Hexagonal CsRbMg2Cl6 from first principles

CsRbMg2Cl6 was derived from CsMgCl3 (P63/mmc) by replacing 50% of the Cs by Rb in an ordered pattern.

Structure relaxed by PBE in the program Quantum ESPRESSO. Also run on that structure: the hybrid HSE06 (VASP) and r2SCAN (GPAW). Relaxed separately: the machine-learned potential PET-OMAD-S.

Computing times, on virtual CPUs of a shared server
Method | k-points | One run
PBE (Quantum ESPRESSO) | 4×4×5 | 3 min on 2 CPUs
r2SCAN (GPAW) | 4×4×5 | not given
HSE06 (VASP) | 3×3×3 | not given
PET-OMAD-S | n/a | under 1 s on 1 CPU
One run is the wall time to compute the 10-atom cell from scratch, at fixed geometry with those k-points, plus any analysis of its bands, orbitals and charges, which differs between methods.

The crystal is hexagonal, P-6m2 (No. 187), with a = 7.348 Å, c = 6.255 Å. Its sites are Mg 2g (0, 0, 0.250); Cl 3k (0.3100, 0.1550, 1/2), 3j (0.1553, 0.3106, 0); Rb 1d (1/3, 2/3, 1/2); Cs 1e (2/3, 1/3, 0).

Property | Method and value
Band gap (eV) | PBE gives 4.98, HSE06 gives 6.34, r2SCAN gives 5.76
Formation energy (eV/atom) | PBE gives −1.991, PET-OMAD-S gives −2.004
Volume per atom (Å³) | PBE gives 29.25, PET-OMAD-S gives 26.89
Harmonic-mean electron mass (m_e) | r2SCAN gives 0.397
Harmonic-mean hole mass (m_e) | r2SCAN gives 2.13
Mean electronic permittivity | PBE gives 2.60

In PBE the gap is direct; the valence edge is mainly Cl p.

At 0 K, PBE finds almost no stiffness against one strain.